Relaxed structures: Cu2ZnGeTe4

In Cu2ZnGeTe4, one Cu atom in 8 was replaced by Nb, Ta or Ir. All runs used one cell of 32 atoms, in which the atoms and the lattice relaxed.

Cu2ZnGeTe4 (I-42m), relaxed in HISS:
{"group": "I-42m", "cell": {"a": 6.008, "c": 12.023}, "sites": [["Cu", "4d", 0, 0.5, 0.25], ["Ge", "2b", 0, 0, 0.5], ["Te", "8i", 0.245, 0.245, 0.6296], ["Zn", "2a", 0, 0, 0]]}

Nb substituting for Cu in Cu2ZnGeTe4 (I-42m), 1 in 8, spin-polarized, relaxed in r2SCAN:
{"group": "I-4", "cell": {"a": 8.601, "c": 24.231}, "sites": [["Cu", "2b", 0, 0, 0.5], ["Cu", "2c", 0, 0.5, 0.25], ["Cu", "2d", 0, 0.5, 0.75], ["Cu", "4e", 0, 0, 0.2485], ["Cu", "4f", 0, 0.5, 0.5053], ["Ge", "8g", 0.2469, 0.7524, 0.373], ["Nb", "2a", 0, 0, 0], ["Te", "8g", 0.0002, 0.2467, 0.5596], ["Te", "8g", 0.0004, 0.2511, 0.8081], ["Te", "8g", 0.0032, 0.2485, 0.3067], ["Te", "8g", 0.0089, 0.7381, 0.0605], ["Zn", "8g", 0.2376, 0.7495, 0.6286]]}

Nb substituting for Cu in Cu2ZnGeTe4 (I-42m), 1 in 8, spin-polarized, relaxed in PBEsol:
{"group": "I-4", "cell": {"a": 8.541, "c": 23.962}, "sites": [["Cu", "2b", 0, 0, 0.5], ["Cu", "2c", 0, 0.5, 0.25], ["Cu", "2d", 0, 0.5, 0.75], ["Cu", "4e", 0, 0, 0.248], ["Cu", "4f", 0, 0.5, 0.5049], ["Ge", "8g", 0.2464, 0.7507, 0.3731], ["Nb", "2a", 0, 0, 0], ["Te", "8g", 0.0006, 0.2467, 0.5588], ["Te", "8g", 0.0012, 0.2514, 0.8077], ["Te", "8g", 0.0047, 0.248, 0.3059], ["Te", "8g", 0.0121, 0.7392, 0.0599], ["Zn", "8g", 0.2359, 0.7495, 0.6285]]}

Nb substituting for Cu in Cu2ZnGeTe4 (I-42m), 1 in 8, spin-polarized, relaxed in r2SCAN+D3(BJ)-ATM:
{"group": "I-4", "cell": {"a": 8.558, "c": 24.122}, "sites": [["Cu", "2b", 0, 0, 0.5], ["Cu", "2c", 0, 0.5, 0.25], ["Cu", "2d", 0, 0.5, 0.75], ["Cu", "4e", 0, 0, 0.2481], ["Cu", "4f", 0, 0.5, 0.5052], ["Ge", "8g", 0.2465, 0.7522, 0.373], ["Nb", "2a", 0, 0, 0], ["Te", "8g", 0.0002, 0.2513, 0.8083], ["Te", "8g", 0.0002, 0.2466, 0.5596], ["Te", "8g", 0.0033, 0.2481, 0.3065], ["Te", "8g", 0.0095, 0.7376, 0.0606], ["Zn", "8g", 0.2377, 0.7497, 0.6285]]}

Nb substituting for Cu in Cu2ZnGeTe4 (I-42m), 1 in 8, spin-polarized, relaxed in HISS:
{"group": "I-4", "cell": {"a": 8.571, "c": 24.304}, "sites": [["Cu", "2b", 0, 0, 0.5], ["Cu", "2c", 0, 0.5, 0.25], ["Cu", "2d", 0, 0.5, 0.75], ["Cu", "4e", 0, 0, 0.2487], ["Cu", "4f", 0, 0.5, 0.5052], ["Ge", "8g", 0.2464, 0.2473, 0.6268], ["Nb", "2a", 0, 0, 0], ["Te", "8g", 0.0008, 0.7514, 0.3084], ["Te", "8g", 0.002, 0.2469, 0.5609], ["Te", "8g", 0.0029, 0.7382, 0.0622], ["Te", "8g", 0.0034, 0.7491, 0.8096], ["Zn", "8g", 0.2401, 0.7495, 0.6282]]}

Ta substituting for Cu in Cu2ZnGeTe4 (I-42m), 1 in 8, relaxed in r2SCAN:
{"group": "I-4", "cell": {"a": 8.603, "c": 24.278}, "sites": [["Cu", "2b", 0, 0, 0.5], ["Cu", "2c", 0, 0.5, 0.25], ["Cu", "2d", 0, 0.5, 0.75], ["Cu", "4e", 0, 0, 0.2485], ["Cu", "4f", 0, 0.5, 0.5059], ["Ge", "8g", 0.2473, 0.7515, 0.373], ["Ta", "2a", 0, 0, 0], ["Te", "8g", 0.0006, 0.246, 0.5597], ["Te", "8g", 0.0007, 0.2513, 0.808], ["Te", "8g", 0.0041, 0.2484, 0.3069], ["Te", "8g", 0.0131, 0.7424, 0.0596], ["Zn", "8g", 0.2336, 0.7487, 0.6291]]}

Ta substituting for Cu in Cu2ZnGeTe4 (I-42m), 1 in 8, relaxed in PBEsol:
{"group": "I-4", "cell": {"a": 8.545, "c": 24.0}, "sites": [["Cu", "2b", 0, 0, 0.5], ["Cu", "2c", 0, 0.5, 0.25], ["Cu", "2d", 0, 0.5, 0.75], ["Cu", "4e", 0, 0, 0.2484], ["Cu", "4f", 0, 0.5, 0.5057], ["Ge", "8g", 0.2474, 0.751, 0.3732], ["Ta", "2a", 0, 0, 0], ["Te", "8g", 0.0005, 0.7541, 0.559], ["Te", "8g", 0.0016, 0.2512, 0.8074], ["Te", "8g", 0.0048, 0.2484, 0.3062], ["Te", "8g", 0.0147, 0.7411, 0.0594], ["Zn", "8g", 0.2337, 0.7488, 0.6292]]}

Ta substituting for Cu in Cu2ZnGeTe4 (I-42m), 1 in 8, relaxed in r2SCAN+D3(BJ)-ATM:
{"group": "I-4", "cell": {"a": 8.559, "c": 24.155}, "sites": [["Cu", "2b", 0, 0, 0.5], ["Cu", "2c", 0, 0.5, 0.25], ["Cu", "2d", 0, 0.5, 0.75], ["Cu", "4e", 0, 0, 0.2481], ["Cu", "4f", 0, 0.5, 0.5056], ["Ge", "8g", 0.2467, 0.751, 0.3731], ["Ta", "2a", 0, 0, 0], ["Te", "8g", 0.0003, 0.2514, 0.8082], ["Te", "8g", 0.001, 0.2461, 0.5596], ["Te", "8g", 0.004, 0.2481, 0.3067], ["Te", "8g", 0.0138, 0.7416, 0.0598], ["Zn", "8g", 0.2338, 0.749, 0.629]]}

Ir substituting for Cu in Cu2ZnGeTe4 (I-42m), 1 in 8, relaxed in r2SCAN:
{"group": "I-4", "cell": {"a": 8.552, "c": 23.964}, "sites": [["Cu", "2b", 0, 0, 0.5], ["Cu", "2c", 0, 0.5, 0.25], ["Cu", "2d", 0, 0.5, 0.75], ["Cu", "4e", 0, 0, 0.2491], ["Cu", "4f", 0, 0.5, 0.502], ["Ge", "8g", 0.2463, 0.2522, 0.1247], ["Ir", "2a", 0, 0, 0], ["Te", "8g", 0.0013, 0.2494, 0.3082], ["Te", "8g", 0.0021, 0.7497, 0.8093], ["Te", "8g", 0.003, 0.2484, 0.559], ["Te", "8g", 0.008, 0.749, 0.0566], ["Zn", "8g", 0.2437, 0.749, 0.6259]]}

Ir substituting for Cu in Cu2ZnGeTe4 (I-42m), 1 in 8, relaxed in PBEsol:
{"group": "I-4", "cell": {"a": 8.503, "c": 23.711}, "sites": [["Cu", "2b", 0, 0, 0.5], ["Cu", "2c", 0, 0.5, 0.25], ["Cu", "2d", 0, 0.5, 0.75], ["Cu", "4e", 0, 0, 0.2488], ["Cu", "4f", 0, 0.5, 0.5022], ["Ge", "8g", 0.2456, 0.2524, 0.1247], ["Ir", "2a", 0, 0, 0], ["Te", "8g", 0.001, 0.7495, 0.8087], ["Te", "8g", 0.0021, 0.2482, 0.5584], ["Te", "8g", 0.0022, 0.2491, 0.3073], ["Te", "8g", 0.0101, 0.7481, 0.0564], ["Zn", "8g", 0.2429, 0.7493, 0.6261]]}

Ir substituting for Cu in Cu2ZnGeTe4 (I-42m), 1 in 8, relaxed in r2SCAN+D3(BJ)-ATM:
{"group": "I-4", "cell": {"a": 8.506, "c": 23.865}, "sites": [["Cu", "2b", 0, 0, 0.5], ["Cu", "2c", 0, 0.5, 0.25], ["Cu", "2d", 0, 0.5, 0.75], ["Cu", "4e", 0, 0, 0.2489], ["Cu", "4f", 0, 0.5, 0.5019], ["Ge", "8g", 0.2461, 0.2525, 0.1248], ["Ir", "2a", 0, 0, 0], ["Te", "8g", 0.0013, 0.2491, 0.308], ["Te", "8g", 0.002, 0.7495, 0.8094], ["Te", "8g", 0.0032, 0.2484, 0.559], ["Te", "8g", 0.0082, 0.7486, 0.0568], ["Zn", "8g", 0.2436, 0.7493, 0.6259]]}
